Mg6Pd2Ga (P-3m1)

Mg6Pd2Ga was built from Mg6Pd2Zn (P-3m1) by replacing Zn by Ga.

The geometry is from r2SCAN (our DFT code, 500 eV cutoff) under symmetry constraints. Values from the hybrid HSE06 (our DFT code), PBEsol (our DFT code) and the machine-learned potential PET-MAD-S 1.6 follow a separate relaxation.

Computing times, on virtual CPUs of a shared AMD EPYC server
Method | k-points | One run
r2SCAN (our DFT code) | 9×9×4 | 47 s on 1 CPU
r2SCAN (VASP) | 9×9×4 | not given
PBEsol (our DFT code) | 9×9×4 | 42 s on 1 CPU
r2SCAN+SOC (our DFT code) | 9×9×4 | 53 s on 2 CPUs
TM (VASP) | 9×9×4 | not given
HSE06 (our DFT code) | 9×9×4 | 55 s on 8 CPUs
HISS (our DFT code) | 9×9×4 | 53 s on 8 CPUs
PET-MAD-S 1.6 | n/a | under 1 s on 1 CPU
One run is the wall time to compute the 9-atom cell from scratch, at fixed geometry with those k-points, plus any analysis of its bands, orbitals and charges, which differs between methods.

HSE06 tends to make a metal's bands too wide and its moments too large, so a GGA is often nearer to measurement. The density of states is a broadened average over interpolated bands, and can be 20% or more from the value at the Fermi level itself.

data_Mg6Pd2Ga
_symmetry_space_group_name_H-M 'P-3m1'
_symmetry_Int_Tables_number 164
_cell_length_a 4.635
_cell_length_b 4.635
_cell_length_c 8.722
_cell_angle_alpha 90
_cell_angle_beta 90
_cell_angle_gamma 120
loop_
_atom_site_label
_atom_site_fract_x
_atom_site_fract_y
_atom_site_fract_z
Mg1 0 0 0.3081
Mg2 0.3333 0.6667 0.0985
Mg3 0.3333 0.6667 0.4397
Ga1 0 0 0
Pd1 0.6667 0.3333 0.248

Property | Method and value
Formation energy (eV/atom) | r2SCAN gives −0.362, HSE06 gives −0.421, PBEsol gives −0.348, PET-MAD-S 1.6 gives −0.346
Volume per atom (Å³) | r2SCAN gives 18.03, HSE06 gives 18.26, PBEsol gives 17.86, PET-MAD-S 1.6 gives 17.97
Bulk modulus (GPa) | PBEsol gives 63, PET-MAD-S 1.6 gives 59
Density of states at E_F (states/eV per atom) | r2SCAN gives 0.27, HSE06 gives 0.25, PBEsol gives 0.29
Highest phonon at Γ (cm⁻¹) | PBEsol gives 306, PET-MAD-S 1.6 gives 314

It has no band gap in r2SCAN. It has none in HSE06 or HISS either.

At 0 K, PBEsol finds an imaginary vibration in a supercell of 162 atoms, which may only come from too few k-points.